Relaxed structures: ZrCuAl

The amount of Hf in ZrCuAl was varied, by putting it in place of one Zr atom in cells of 36, 24 and 12 atoms. In each cell the atoms and the lattice relaxed.

ZrCuAl (Imma), relaxed in r2SCAN (VASP):
{"group": "Imma", "cell": {"a": 5.114, "b": 5.244, "c": 7.238}, "sites": [["Al", "4b", 0, 0, 0.5], ["Cu", "4c", 0.25, 0.25, 0.25], ["Zr", "4e", 0, 0.25, 0.8746]]}

ZrCuAl (Imma), relaxed in WC (GPAW):
{"group": "Imma", "cell": {"a": 5.092, "b": 5.228, "c": 7.188}, "sites": [["Al", "4b", 0, 0, 0.5], ["Cu", "4c", 0.25, 0.25, 0.25], ["Zr", "4e", 0, 0.25, 0.8743]]}

ZrCuAl (Imma), relaxed in MS2 (VASP):
{"group": "Imma", "cell": {"a": 5.092, "b": 5.219, "c": 7.206}, "sites": [["Al", "4b", 0, 0, 0.5], ["Cu", "4c", 0.25, 0.25, 0.25], ["Zr", "4e", 0, 0.25, 0.8746]]}

Hf substituting for Zr in ZrCuAl (Imma), 8.33% Hf, relaxed in r2SCAN (VASP):
36
Lattice="-7.6626 2.6205 3.6166 -7.6626 -2.6205 -3.6166 0 -5.2411 7.2333" pbc="T T T"
Cu -11.492 -1.31 -1.808
Cu -3.833 -1.31 -1.808
Al -7.663 -2.619 -0.003
Al -12.772 0 0
Al -2.553 0 0
Zr -10.214 -1.308 0.908
Zr -5.111 -1.308 0.908
Cu -11.489 -3.931 1.809
Cu -8.93 -3.931 1.823
Cu -6.395 -3.931 1.823
Cu -3.836 -3.931 1.809
Zr -7.663 -6.549 2.709
Zr -12.772 -1.311 2.709
Zr -7.663 -1.316 2.71
Zr -2.553 -1.311 2.709
Al -10.212 -5.239 3.62
Al -5.114 -5.239 3.62
Al -10.214 -2.622 3.621
Al -5.112 -2.622 3.621
Al -10.217 0 3.617
Al -5.108 0 3.617
Zr -12.771 -3.93 4.521
Hf -7.663 -3.929 4.523
Zr -2.554 -3.93 4.521
Zr -7.663 1.312 4.522
Cu -8.936 -6.539 5.421
Cu -6.389 -6.539 5.421
Cu -8.938 -1.323 5.42
Cu -6.387 -1.323 5.42
Zr -10.216 -3.934 6.327
Zr -5.109 -3.934 6.327
Al -7.663 -5.238 7.229
Al -7.663 -2.624 7.228
Al -7.663 -0.002 7.229
Cu -8.941 -3.93 9.039
Cu -6.385 -3.93 9.039

Hf substituting for Zr in ZrCuAl (Imma), 8.33% Hf, relaxed in PBEsol (VASP):
36
Lattice="-7.6102 2.6107 3.593 -7.6102 -2.6107 -3.593 0 -5.2204 7.1854" pbc="T T T"
Cu -3.806 -1.306 -1.796
Al -7.61 -2.609 -0.003
Al -12.685 0 0
Al -2.536 0 0
Zr -10.145 -1.303 0.906
Zr -5.076 -1.303 0.906
Cu -11.412 -3.915 1.797
Cu -8.87 -3.916 1.808
Cu -6.35 -3.916 1.808
Cu -3.809 -3.915 1.797
Cu -3.804 1.305 1.797
Zr -7.61 -6.525 2.686
Zr -12.684 -1.306 2.688
Zr -7.61 -1.31 2.687
Zr -2.536 -1.306 2.688
Al -10.144 -5.22 3.594
Al -5.076 -5.22 3.594
Al -10.145 -2.611 3.595
Al -5.075 -2.611 3.595
Al -10.147 0 3.594
Al -5.074 0 3.594
Zr -12.684 -3.914 4.496
Hf -7.61 -3.913 4.495
Zr -2.537 -3.914 4.496
Zr -7.61 1.307 4.499
Cu -8.876 -6.515 5.385
Cu -6.345 -6.515 5.385
Cu -8.877 -1.316 5.385
Cu -6.343 -1.316 5.385
Zr -10.146 -3.918 6.28
Zr -5.075 -3.918 6.28
Al -7.61 -5.218 7.183
Al -7.61 -2.612 7.183
Al -7.61 -0.001 7.182
Cu -8.879 -3.915 8.98
Cu -6.341 -3.915 8.98

Hf substituting for Zr in ZrCuAl (Imma), 12.5% Hf, relaxed in r2SCAN (VASP):
{"group": "Fmm2", "cell": {"a": 10.219, "b": 10.475, "c": 14.456}, "sites": [["Al", "8c", 0, 0.1247, 0.1251], ["Al", "8c", 0, 0.1252, 0.6253], ["Al", "16e", 0.2496, 0.1249, 0.3748], ["Cu", "8d", 0.124, 0, 0.499], ["Cu", "8d", 0.1254, 0, 0.0001], ["Cu", "16e", 0.1248, 0.2488, 0.2503], ["Hf", "4a", 0, 0, 0.3122], ["Zr", "4a", 0, 0, 0.8128], ["Zr", "8b", 0.25, 0.25, 0.0624], ["Zr", "8c", 0, 0.2495, 0.4376], ["Zr", "8d", 0.25, 0, 0.6877]]}

Hf substituting for Zr in ZrCuAl (Imma), 12.5% Hf, relaxed in PBEsol (VASP):
{"group": "Fmm2", "cell": {"a": 10.145, "b": 10.437, "c": 14.368}, "sites": [["Al", "8c", 0, 0.1248, 0.1251], ["Al", "8c", 0, 0.1251, 0.6253], ["Al", "16e", 0.2499, 0.1249, 0.3749], ["Cu", "8d", 0.1241, 0, 0.4991], ["Cu", "8d", 0.1254, 0, 0.0001], ["Cu", "16e", 0.1248, 0.2489, 0.2503], ["Hf", "4a", 0, 0, 0.3121], ["Zr", "4a", 0, 0, 0.8123], ["Zr", "8b", 0.25, 0.25, 0.062], ["Zr", "8c", 0, 0.2496, 0.4381], ["Zr", "8d", 0.2499, 0, 0.188]]}

Hf substituting for Zr in ZrCuAl (Imma), 25% Hf, relaxed in r2SCAN (VASP):
12
Lattice="-5.0966 0 0 0 -5.2349 0 0 0 7.2233" pbc="T T T"
Al -2.548 -2.615 0.005
Al -2.548 -0.002 0.005
Hf 0 -1.309 0.904
Cu -3.828 -3.926 1.795
Cu -1.269 -3.926 1.795
Zr -2.548 -1.309 2.704
Al 0 -2.616 3.605
Al 0 -0.002 3.605
Zr -2.548 -3.926 4.518
Cu -3.83 -1.309 5.432
Cu -1.267 -1.309 5.432
Zr 0 -3.926 6.315

Hf substituting for Zr in ZrCuAl (Imma), 25% Hf, relaxed in PBEsol (VASP):
12
Lattice="-5.0642 0 0 0 -5.2157 0 0 0 7.1773" pbc="T T T"
Al -2.532 -2.606 0.004
Al -2.532 -0.002 0.004
Hf 0 -1.304 0.902
Cu -3.802 -3.912 1.787
Cu -1.262 -3.912 1.787
Zr -2.532 -1.304 2.683
Al 0 -2.606 3.584
Al 0 -0.001 3.584
Zr -2.532 -3.912 4.494
Cu -3.803 -1.304 5.395
Cu -1.261 -1.304 5.395
Zr 0 -3.912 6.269

Hf substituting for Zr in ZrCuAl (Imma), 25% Hf, relaxed in WC (GPAW):
12
Lattice="-5.0809 0 0 0 -5.2214 0 0 0 7.1793" pbc="T T T"
Al -2.54 -2.61 0.003
Al -2.54 -0.001 0.003
Hf 0 -1.305 0.9
Cu -3.814 -3.916 1.788
Cu -1.267 -3.916 1.788
Zr -2.54 -1.305 2.688
Al 0 -2.61 3.586
Al 0 -0.001 3.586
Zr -2.54 -3.916 4.492
Cu -3.815 -1.305 5.394
Cu -1.265 -1.305 5.394
Zr 0 -3.916 6.273

Hf substituting for Zr in ZrCuAl (Imma), 25% Hf, relaxed in MS2 (VASP):
12
Lattice="-5.0699 0 0 0 -5.2137 0 0 0 7.1872" pbc="T T T"
Al -2.535 -2.604 0.005
Al -2.535 -0.003 0.005
Hf 0 -1.303 0.9
Cu -3.816 -3.91 1.789
Cu -1.254 -3.91 1.789
Zr -2.535 -1.303 2.683
Al 0 -2.605 3.589
Al 0 -0.002 3.589
Zr -2.535 -3.91 4.499
Cu -3.815 -1.303 5.4
Cu -1.255 -1.303 5.4
Zr 0 -3.91 6.288
